Relaxed structures: BiSb3Te6

In a sheet of BiSb3Te6, one Sb atom in 6 (site 1 of 3) was replaced by Ti, Ge or Pb. All runs used one cell of 20 atoms, in which the atoms and the in-plane lattice relaxed.

Ti substituting for Sb (site 1 of 3) in a sheet of BiSb3Te6, 1 in 6, spin-polarized, relaxed in PBEsol (VASP):
20
Lattice="4.2498 7.355 0 -8.4996 0 0 0 0 20.4344" pbc="T T F"
Te 0 4.888 6.532
Te -6.359 1.246 6.586
Te -2.14 1.246 6.586
Te -4.25 4.871 6.566
Sb -4.25 2.449 8.2
Sb -2.105 6.117 8.24
Sb 2.105 6.117 8.24
Sb 0 2.47 8.323
Te -4.25 7.332 10.171
Te -2.014 3.768 10.29
Te 2.014 3.768 10.29
Te 0 7.196 10.265
Ti 0 4.9 11.933
Bi -6.393 1.226 12.247
Bi -2.107 1.226 12.247
Sb -4.25 4.917 12.243
Te 0 2.749 13.741
Te -1.913 5.944 13.697
Te 1.913 5.944 13.697
Te -4.25 2.532 13.959

Ge substituting for Sb (site 1 of 3) in a sheet of BiSb3Te6, 1 in 6, relaxed in PBEsol (VASP):
20
Lattice="4.215 7.3205 0 -8.4299 0 0 0 0 20.4344" pbc="T T F"
Te -6.3 1.237 6.541
Te -2.13 1.237 6.541
Te -4.215 4.844 6.524
Te 0 4.872 6.484
Sb 0 2.44 8.228
Sb -2.106 6.102 8.182
Sb 2.106 6.102 8.182
Sb -4.215 2.435 8.362
Te -4.215 7.302 10.138
Te -2.065 3.705 10.199
Te 2.065 3.705 10.199
Te 0 7.252 10.168
Bi -6.324 1.232 12.206
Bi -2.106 1.232 12.206
Sb -4.215 4.872 12.189
Ge 0 4.861 12.212
Te -2.023 5.98 13.833
Te 2.023 5.98 13.833
Te 0 2.61 13.878
Te -4.215 2.525 13.951

Pb substituting for Sb (site 1 of 3) in a sheet of BiSb3Te6, 1 in 6, relaxed in PBEsol (VASP):
20
Lattice="4.2626 7.3833 0 -8.5252 0 0 0 0 20.4344" pbc="T T F"
Te -6.422 1.218 6.515
Te -2.104 1.218 6.515
Te -4.263 4.95 6.5
Te 0 4.916 6.524
Sb -4.263 2.456 8.183
Sb 0 2.461 8.245
Sb -2.129 6.155 8.199
Sb 2.129 6.155 8.199
Te -4.263 0.033 10.097
Te -6.352 3.682 10.125
Te -2.173 3.682 10.125
Te -4.263 7.367 10.15
Bi -6.416 1.232 12.233
Bi -2.109 1.232 12.233
Sb -4.263 4.936 12.219
Pb 0 4.916 12.189
Te -4.263 2.543 13.938
Te -2.229 6.122 13.94
Te 2.229 6.122 13.94
Te 0 2.436 13.985
